Relaxed structures: ScCoC2

In ScCoC2, every Sc atom was replaced by Ti, La or Hf. Each began in the structure of ScCoC2, and the atoms and the lattice relaxed within its symmetry.

ScCoC2 (P4/nmm), relaxed in r2SCAN (VASP):
{"group": "P4/nmm", "origin": 2, "cell": {"a": 3.344, "c": 7.182}, "sites": [["C", "2c", 0.25, 0.25, 0.1497], ["C", "2c", 0.25, 0.25, 0.3466], ["Co", "2a", 0.25, 0.75, 0], ["Sc", "2c", 0.25, 0.25, 0.6544]]}

ScCoC2 (P4/nmm), relaxed in PBEsol (VASP):
{"group": "P4/nmm", "origin": 2, "cell": {"a": 3.328, "c": 7.108}, "sites": [["C", "2c", 0.25, 0.25, 0.1488], ["C", "2c", 0.25, 0.25, 0.3479], ["Co", "2a", 0.25, 0.75, 0], ["Sc", "2c", 0.25, 0.25, 0.6553]]}

ScCoC2 (P4/nmm), relaxed in SOGGA (VASP):
{"group": "P4/nmm", "origin": 2, "cell": {"a": 3.319, "c": 7.093}, "sites": [["C", "2c", 0.25, 0.25, 0.1488], ["C", "2c", 0.25, 0.25, 0.3485], ["Co", "2a", 0.25, 0.75, 0], ["Sc", "2c", 0.25, 0.25, 0.6562]]}

TiCoC2 (P4/nmm), relaxed in PBEsol (VASP):
{"group": "P4/nmm", "origin": 2, "cell": {"a": 3.231, "c": 6.938}, "sites": [["C", "2c", 0.25, 0.25, 0.1547], ["C", "2c", 0.25, 0.25, 0.3595], ["Co", "2a", 0.25, 0.75, 0], ["Ti", "2c", 0.25, 0.25, 0.6477]]}

LaCoC2 (P4/nmm), relaxed in r2SCAN (VASP):
{"group": "P4/nmm", "origin": 2, "cell": {"a": 3.755, "c": 7.339}, "sites": [["C", "2c", 0.25, 0.25, 0.1306], ["C", "2c", 0.25, 0.25, 0.3207], ["Co", "2a", 0.25, 0.75, 0], ["La", "2c", 0.25, 0.25, 0.6839]]}

LaCoC2 (P4/nmm), relaxed in PBEsol (VASP):
{"group": "P4/nmm", "origin": 2, "cell": {"a": 3.715, "c": 7.291}, "sites": [["C", "2c", 0.25, 0.25, 0.1298], ["C", "2c", 0.25, 0.25, 0.3218], ["Co", "2a", 0.25, 0.75, 0], ["La", "2c", 0.25, 0.25, 0.6829]]}

HfCoC2 (P4/nmm), relaxed in PBEsol (VASP):
{"group": "P4/nmm", "origin": 2, "cell": {"a": 3.314, "c": 7.08}, "sites": [["C", "2c", 0.25, 0.25, 0.1527], ["C", "2c", 0.25, 0.25, 0.3573], ["Co", "2a", 0.25, 0.75, 0], ["Hf", "2c", 0.25, 0.25, 0.6644]]}

HfCoC2 (P4/nmm), relaxed in SOGGA (VASP):
{"group": "P4/nmm", "origin": 2, "cell": {"a": 3.304, "c": 7.068}, "sites": [["C", "2c", 0.25, 0.25, 0.1528], ["C", "2c", 0.25, 0.25, 0.358], ["Co", "2a", 0.25, 0.75, 0], ["Hf", "2c", 0.25, 0.25, 0.6655]]}

LaCoC2 (P4/nmm), held on the lattice of ScCoC2, relaxed in r2SCAN (VASP):
{"group": "P4/nmm", "origin": 2, "cell": {"a": 3.344, "c": 7.182}, "sites": [["C", "2c", 0.25, 0.25, 0.1354], ["C", "2c", 0.25, 0.25, 0.331], ["Co", "2a", 0.25, 0.75, 0], ["La", "2c", 0.25, 0.25, 0.6755]]}

LaCoC2 (P4/nmm), held on the lattice of ScCoC2, relaxed in PBEsol (VASP):
{"group": "P4/nmm", "origin": 2, "cell": {"a": 3.328, "c": 7.108}, "sites": [["C", "2c", 0.25, 0.25, 0.1361], ["C", "2c", 0.25, 0.25, 0.3345], ["Co", "2a", 0.25, 0.75, 0], ["La", "2c", 0.25, 0.25, 0.6767]]}
